Crystal record: MgMnSi (P4/nmm)

The starting structure is a calculated one from the Alexandria database (agm002286143).

We optimised the atoms and lattice with plane-wave PBEsol, keeping the symmetry. We then ran the hybrid HSE06 on the result. For comparison we relaxed it with the machine-learned potential MACE-MPA-0 and r2SCAN.

Computing times, on virtual CPUs of a shared AMD EPYC server
Method | k-points | One run
PBEsol | 9×9×6 | 42 s on 1 CPU
r2SCAN | 9×9×6 | 38 s on 1 CPU
HSE06 | 9×9×6 | 52 s on 8 CPUs
HSEsol | 9×9×6 | 69 s on 8 CPUs
MACE-MPA-0 | n/a | under 1 s on 1 CPU
PBEsol+DMFT (w2dynamics) | 10×10×6 | not given
One run is the wall time to compute the 6-atom cell from scratch, at fixed geometry with those k-points, plus any analysis of its bands, orbitals and charges, which differs between methods. DMFT's k-points and times are for primitive cells, which can have fewer atoms, and one run covers its bands and all the iterations of its loop.

The formation energy's elemental references include antiferromagnetic fcc Mn. HSE06 tends to make a metal's bands too wide and its moments too large, so a GGA is often nearer to measurement. The density of states is a broadened average over interpolated bands, and can be 20% or more from the value at the Fermi level itself. Bulk MgMnSi was computed with parallel spins. At its relaxed geometry under PBEsol, the lower of two antiparallel starts ends within 15 meV per magnetic atom, so the true order is left open. A review of the runs doubts the spin moment per atom from HSE06 and HSEsol, as the result may owe much to the strain of another method's geometry.

Tetragonal, P4/nmm (No. 129, origin choice 1), with a = 3.785 Å, c = 6.328 Å
Mg 2c (1/2, 0, 0.336)
Si 2c (0, 1/2, 0.224)
Mn 2a (0, 0, 0)

Property | Method and value
Formation energy (eV/atom) | PBEsol gives −0.265, MACE-MPA-0 gives −0.252
Spin moment per atom (μB) | PBEsol gives 0.56, HSE06 gives 1.08, r2SCAN gives 0.84
Volume per atom (Å³) | PBEsol gives 15.11, MACE-MPA-0 gives 15.71
Bulk modulus (GPa) | PBEsol gives 101, MACE-MPA-0 gives 82
Density of states at E_F (states/eV per atom) | PBEsol gives 0.53, HSE06 gives 0.30, r2SCAN gives 0.53
Shear modulus (GPa) | PBEsol gives 54, MACE-MPA-0 gives 45
Debye temperature from elasticity (K) | PBEsol gives 497, MACE-MPA-0 gives 457
Highest phonon at Γ (cm⁻¹) | PBEsol gives 381, MACE-MPA-0 gives 303

It has no band gap in PBEsol, and the states at the Fermi level are mainly Mn d. It has none in HSE06 or HSEsol either. Dynamical mean-field theory (PBEsol+DMFT in w2dynamics; U = 6 eV and J = 0.76 eV on Mn d) describes the paramagnet at 600 K. Such results depend on U and J. The paramagnet is a bad metal, in which d electrons of Mn scatter too strongly to form quasiparticles, so it has no mass enhancement. It has unscreened d moments of up to 1.7 μB.

At 0 K, PBEsol finds no imaginary vibration at the zone centre.